Crystal record: Gd2RuAl (P63cm)

The starting structure is that of Ce2RuAl (P63cm), with Ce replaced by Gd.

Method
VASP relaxed the atoms and the lattice in PBE+U, with PBE PAW potentials (Al, Ru_pv, Gd), a 520 eV cutoff, Gaussian smearing of 0.1 eV, U = 6 eV on Gd f and 4×4×3 k-points along the computed cell's own vectors. The spins are collinear and spin–orbit coupling is left out, so no moment has an orbital part. An atom's moment is the part within a sphere round it, so the atoms' moments needn't add up to the cell's. In a test, a search of spin orders like the one below ended with antiparallel spins for three in four known antiferromagnets, and with parallel ones for seven in eight ferromagnets.

Computing times, on virtual CPUs of a shared server
Method | k-points | Work | Runs | Total CPU time
PBE+U (VASP) | 4×4×3 | 1 cell of 24 atoms, relaxed | 5 | 45 h
A total includes any relaxation, mostly from another method's geometry, and further runs for band edges, spin states, other properties or references, whose cells and meshes can differ.

The PBE+U formation energy is against the pure elements, each relaxed by the same method, and has no fitted corrections. In a test on known compounds, such values lay typically 0.05 eV per atom from measured enthalpies, and over 0.18 in one case of ten. It doesn't show whether the crystal is stable against other compounds.

Structure
The crystal is hexagonal (P63cm). Its 24-atom cell in fractional coordinates:
a, b, c = 7.846, 7.846, 10.264 Å; α, β, γ = 90°, 90°, 120°
Al 0.6667 0.3333 0.28
Al 0.3333 0.6667 0.28
Al 0.3333 0.6667 0.78
Al 0.6667 0.3333 0.78
Al 0 0 0.4257
Al 0 0 0.9257
Ru 0 0.3328 0.3339
Ru 0.3328 0 0.3339
Ru 0.6672 0.6672 0.3339
Ru 0 0.6672 0.8339
Ru 0.6672 0 0.8339
Ru 0.3328 0.3328 0.8339
Gd 0 0.6056 0.4901
Gd 0.6056 0 0.4901
Gd 0.3944 0.3944 0.4901
Gd 0 0.3944 0.9901
Gd 0.3944 0 0.9901
Gd 0.6056 0.6056 0.9901
Gd 0 0.7381 0.1856
Gd 0.7381 0 0.1856
Gd 0.2619 0.2619 0.1856
Gd 0 0.2619 0.6856
Gd 0.2619 0 0.6856
Gd 0.7381 0.7381 0.6856

Spin moments in μB, in the same order of atoms:
PBE+U: 0.00 0.00 0.00 0.00 −0.02 −0.02 −0.18 −0.18 −0.18 −0.18 −0.18 −0.18 7.00 7.00 7.00 7.00 7.00 7.00 6.99 6.99 6.99 6.99 6.99 6.99

Results
Property | Method and value
Net spin moment of the 24-atom cell | PBE+U gives 88.28 μB
Formation energy | PBE+U gives −0.362 eV/atom
Volume | PBE+U gives 22.80 Å³ per atom

In PBE+U the state given has parallel spins, and no gap or one of under 0.1 eV. Its spins started with sizes of 7 μB on Gd. The crystal was first relaxed from a start with parallel spins, and two other patterns of signs were then tried at that geometry. The first state is the one given. The nearest other had antiparallel spins that don't cancel, with a net moment of 73.71 μB for this cell, and lay 5 meV per atom of Gd above it. So small a difference leaves the true order open. The relaxation kept the symmetry of the atoms and their starting spins. Any distortions of under 0.02 Å were then averaged out.